Crystal record: BaCa2Ag (P4/mmm)

BaCa2Ag was derived from BaCa2Mg (P4/mmm) by replacing Mg by Ag.

How was it computed?
We optimised the atoms and lattice with plane-wave r2SCAN in our DFT code, keeping the symmetry. For comparison we relaxed it with the hybrid HSE06 (our DFT code).

Computing times, on virtual CPUs of a shared AMD EPYC server
Method | k-points | One run
r2SCAN (our DFT code) | 10×10×4 | 62 s on 1 CPU
r2SCAN-L (VASP) | 10×10×4 | not given
r2SCAN+SOC (our DFT code) | 10×10×4 | 94 s on 1 CPU
HSE06 (our DFT code) | 8×8×3 | 76 s on 2 CPUs
HISS+SOC (our DFT code) | 8×8×3 | 2.3 min on 8 CPUs
One run is the wall time to compute the 4-atom cell from scratch, at fixed geometry with those k-points, plus any analysis of its bands, orbitals and charges, which differs between methods.

The plasma energy is the unscreened one, from the bands' slopes on the Fermi surface, which was sampled on a fine grid of its own, and not on the k-mesh. It is not the plasmon's energy, which is shifted by transitions between bands. Among metals that have been measured, Drude fits to optical data mostly come within 10% of such values for simple and noble metals. They are up to about 40% lower for transition metals and their compounds, and lower still for strongly correlated ones. The mean over directions is a root mean square. The product ρλ of resistivity and mean free path follows from the Fermi surface alone, which was sampled on a fine grid of its own, and not on the k-mesh. It assumes one mean free path λ for all electrons, and gives neither ρ nor λ by itself. The smaller it is, the less resistivity a thin film's or wire's surfaces add. As a guide to real films it is rough: among metals that have been measured, fits to resistivity against thickness match it for some, and are larger for most, at times tenfold. The mean over directions is a harmonic one. HSE06 tends to make a metal's bands too wide and its moments too large, so a GGA is often nearer to measurement.

Where are the atoms?
The crystal is tetragonal (P4/mmm). Its primitive cell in extended XYZ format, in Å:
4
Lattice="3.8259 0 0 0 3.8259 0 0 0 10.3407" pbc="T T T"
Ag 0 0 5.17
Ca 1.913 1.913 3.41
Ca 1.913 1.913 6.931
Ba 0 0 0

What does the calculation predict?
Formation energy (eV/atom): r2SCAN gives −0.111, HSE06 gives −0.098
Volume per atom (Å³): r2SCAN gives 37.84, HSE06 gives 39.68
Drude plasma energy (mean over directions), in eV: r2SCAN gives 3.32
Resistivity times mean free path, ρλ (mean over directions), in 10⁻¹⁶ Ω m²: r2SCAN gives 20.3

It has no band gap in r2SCAN. It has none in HSE06 or HISS+SOC either. Local-orbital LDA in the program SIESTA disagrees on the volume per atom, giving 31.99 Å³.

What is known of its stability?
At 0 K, PBEsol in our DFT code finds an imaginary vibration in a supercell of 288 atoms, which may only come from too few k-points, though PBEsol in the program VASP finds no imaginary vibration at the zone centre.